Relaxed structures: YNi2Si2

In YNi2Si2, every Ni atom was replaced by Fe, Co or Pd. Each began in the structure of YNi2Si2, and the atoms and the lattice relaxed within its symmetry.

YFe2Si2 (I4/mmm), relaxed in PBEsol (VASP):
{"group": "I4/mmm", "cell": {"a": 3.918, "c": 9.435}, "sites": [["Fe", "4d", 0, 0.5, 0.25], ["Si", "4e", 0, 0, 0.3658], ["Y", "2a", 0, 0, 0]]}

YCo2Si2 (I4/mmm), relaxed in PBEsol (VASP):
{"group": "I4/mmm", "cell": {"a": 3.833, "c": 9.671}, "sites": [["Co", "4d", 0, 0.5, 0.25], ["Si", "4e", 0, 0, 0.3714], ["Y", "2a", 0, 0, 0]]}

YPd2Si2 (I4/mmm), held on the lattice of YNi2Si2, relaxed in PBEsol (VASP):
{"group": "I4/mmm", "cell": {"a": 3.925, "c": 9.45}, "sites": [["Pd", "4d", 0, 0.5, 0.25], ["Si", "4e", 0, 0, 0.3851], ["Y", "2a", 0, 0, 0]]}
